Ag3CdNiSe4 (P-43m)

The starting structure is that of Cu3CdNiSe4 (P-43m), with Cu replaced by Ag.

How was it computed?
Structure relaxed by PBE in the program VASP. Also run on that structure: SCAN (VASP) and LDA (GPAW). Relaxed separately: the machine-learned potential PET-OMat-S.

Computing times, on virtual CPUs of a shared server
Method | k-points | One run
PBE (VASP) | 5×5×5 | not given
LDA (GPAW) | 5×5×5 | 3.1 min on 2 CPUs
SCAN (VASP) | 5×5×5 | not given
PET-OMat-S | n/a | under 1 s on 1 CPU
One run is the wall time to compute the 9-atom cell from scratch, at fixed geometry with those k-points, plus any analysis of its bands, orbitals and charges, which differs between methods.

The density of states is a broadened average over interpolated bands, and can be 20% or more from the value at the Fermi level itself. Bulk Ag3CdNiSe4 was computed with parallel spins. At its relaxed geometry under PBE, one antiparallel start ends within 15 meV per magnetic atom, so the true order is left open. The k-mesh alone can make changes of about 3% in the density of states, so its trend here is hardly resolved.

What does the calculation predict?
Formation energy (eV/atom): PBE gives −0.068, PET-OMat-S gives −0.060
Spin moment per atom (μB): PBE gives 0.12, SCAN gives 0.13, LDA gives 0.04
Volume per atom (Å³): PBE gives 25.37, PET-OMat-S gives 25.34
Density of states at E_F (states/eV per atom): PBE gives 0.71, SCAN gives 0.55, LDA gives 0.80

It has no band gap in PBE, and the states at the Fermi level are mainly Ni d and Se p.

What is known of its stability?
At 0 K, PET-OMat-S finds a vibration that is very soft or unstable.

Where are the atoms?
The crystal is cubic (P-43m). Its primitive cell in extended XYZ format, in Å:
9
Lattice="0 4.322 -4.322 0 4.322 4.322 6.1122 0 0" pbc="T T T"
Ni 0 0 0
Se 1.442 2.04 0
Se 1.442 6.604 0
Se 4.67 4.322 2.282
Se 4.67 4.322 -2.282
Ag 0 2.161 2.161
Ag 3.056 0 0
Ag 0 2.161 -2.161
Cd 3.056 4.322 0